Relaxed structures: KV2S2O

Biaxial strain was applied to KV2S2O in the (001) plane. Positive strain is tensile. The atoms and the rest of the lattice relaxed, so that the only stress is the imposed one.

KV2S2O (P4/mmm), spin-polarized, relaxed in PBEsol:
{"group": "P4/mmm", "cell": {"a": 3.866, "c": 6.892}, "sites": [["K", "1a", 0, 0, 0], ["O", "1b", 0, 0, 0.5], ["S", "2h", 0.5, 0.5, 0.2727], ["V", "2e", 0, 0.5, 0.5]]}

KV2S2O (P4/mmm), -0.8% biaxial strain in the (001) plane, spin-polarized, relaxed in PBEsol:
{"group": "P4/mmm", "cell": {"a": 3.835, "c": 6.925}, "sites": [["K", "1a", 0, 0, 0], ["O", "1b", 0, 0, 0.5], ["S", "2h", 0.5, 0.5, 0.2724], ["V", "2e", 0, 0.5, 0.5]]}

KV2S2O (P4/mmm), -0.8% biaxial strain in the (001) plane, spin-polarized, relaxed in r2SCAN:
{"group": "P4/mmm", "cell": {"a": 3.903, "c": 7.048}, "sites": [["K", "1a", 0, 0, 0], ["O", "1b", 0, 0, 0.5], ["S", "2h", 0.5, 0.5, 0.2718], ["V", "2e", 0, 0.5, 0.5]]}

KV2S2O (P4/mmm), -0.8% biaxial strain in the (001) plane, spin-polarized, relaxed in HSE06:
{"group": "P4/mmm", "cell": {"a": 3.913, "c": 7.096}, "sites": [["K", "1a", 0, 0, 0], ["O", "1b", 0, 0, 0.5], ["S", "2h", 0.5, 0.5, 0.2736], ["V", "2e", 0, 0.5, 0.5]]}

KV2S2O (P4/mmm), +0.8% biaxial strain in the (001) plane, spin-polarized, relaxed in PBEsol:
{"group": "P4/mmm", "cell": {"a": 3.897, "c": 6.86}, "sites": [["K", "1a", 0, 0, 0], ["O", "1b", 0, 0, 0.5], ["S", "2h", 0.5, 0.5, 0.273], ["V", "2e", 0, 0.5, 0.5]]}

KV2S2O (P4/mmm), +0.8% biaxial strain in the (001) plane, spin-polarized, relaxed in r2SCAN:
{"group": "P4/mmm", "cell": {"a": 3.966, "c": 6.995}, "sites": [["K", "1a", 0, 0, 0], ["O", "1b", 0, 0, 0.5], ["S", "2h", 0.5, 0.5, 0.2723], ["V", "2e", 0, 0.5, 0.5]]}

KV2S2O (P4/mmm), +0.8% biaxial strain in the (001) plane, spin-polarized, relaxed in HSE06:
{"group": "P4/mmm", "cell": {"a": 3.976, "c": 7.049}, "sites": [["K", "1a", 0, 0, 0], ["O", "1b", 0, 0, 0.5], ["S", "2h", 0.5, 0.5, 0.2743], ["V", "2e", 0, 0.5, 0.5]]}

KV2S2O (P4/mmm), +1.6% biaxial strain in the (001) plane, spin-polarized, relaxed in PBEsol:
{"group": "P4/mmm", "cell": {"a": 3.928, "c": 6.832}, "sites": [["K", "1a", 0, 0, 0], ["O", "1b", 0, 0, 0.5], ["S", "2h", 0.5, 0.5, 0.2733], ["V", "2e", 0, 0.5, 0.5]]}

KV2S2O (P4/mmm), +1.6% biaxial strain in the (001) plane, spin-polarized, relaxed in r2SCAN:
{"group": "P4/mmm", "cell": {"a": 3.997, "c": 6.971}, "sites": [["K", "1a", 0, 0, 0], ["O", "1b", 0, 0, 0.5], ["S", "2h", 0.5, 0.5, 0.2726], ["V", "2e", 0, 0.5, 0.5]]}

KV2S2O (P4/mmm), +1.6% biaxial strain in the (001) plane, spin-polarized, relaxed in HSE06:
{"group": "P4/mmm", "cell": {"a": 4.008, "c": 7.028}, "sites": [["K", "1a", 0, 0, 0], ["O", "1b", 0, 0, 0.5], ["S", "2h", 0.5, 0.5, 0.2746], ["V", "2e", 0, 0.5, 0.5]]}

KV2S2O (P4/mmm), +1.6% biaxial strain in the (001) plane, other dimensions held, spin-polarized, relaxed in PBEsol:
{"group": "P4/mmm", "cell": {"a": 3.928, "c": 6.892}, "sites": [["K", "1a", 0, 0, 0], ["O", "1b", 0, 0, 0.5], ["S", "2h", 0.5, 0.5, 0.2749], ["V", "2e", 0, 0.5, 0.5]]}

KV2S2O (P4/mmm), +1.6% biaxial strain in the (001) plane, other dimensions held, spin-polarized, relaxed in r2SCAN:
{"group": "P4/mmm", "cell": {"a": 3.997, "c": 7.02}, "sites": [["K", "1a", 0, 0, 0], ["O", "1b", 0, 0, 0.5], ["S", "2h", 0.5, 0.5, 0.2738], ["V", "2e", 0, 0.5, 0.5]]}

KV2S2O (P4/mmm), +1.6% biaxial strain in the (001) plane, other dimensions held, spin-polarized, relaxed in HSE06:
{"group": "P4/mmm", "cell": {"a": 4.008, "c": 7.07}, "sites": [["K", "1a", 0, 0, 0], ["O", "1b", 0, 0, 0.5], ["S", "2h", 0.5, 0.5, 0.2757], ["V", "2e", 0, 0.5, 0.5]]}
